Relaxed structures: GaGe

In GaGe, every Ga atom was replaced by Si, Ti or Ta. Each began in the structure of GaGe, and the atoms and the lattice relaxed within its symmetry.

TiGe (I-4m2), unstable to distortion according to a learned potential, relaxed in PBEsol (VASP):
{"group": "I-4m2", "cell": {"a": 4.881, "c": 2.779}, "sites": [["Ge", "2a", 0, 0, 0], ["Ti", "2c", 0, 0.5, 0.25]]}

TaGe (I-4m2), unstable to distortion according to a learned potential, relaxed in PBEsol (VASP):
{"group": "I-4m2", "cell": {"a": 4.952, "c": 2.852}, "sites": [["Ge", "2a", 0, 0, 0], ["Ta", "2c", 0, 0.5, 0.25]]}

TaGe (I-4m2), held on the lattice of GaGe, relaxed in PBEsol (VASP):
{"group": "I-4m2", "cell": {"a": 5.102, "c": 2.786}, "sites": [["Ge", "2a", 0, 0, 0], ["Ta", "2c", 0, 0.5, 0.25]]}
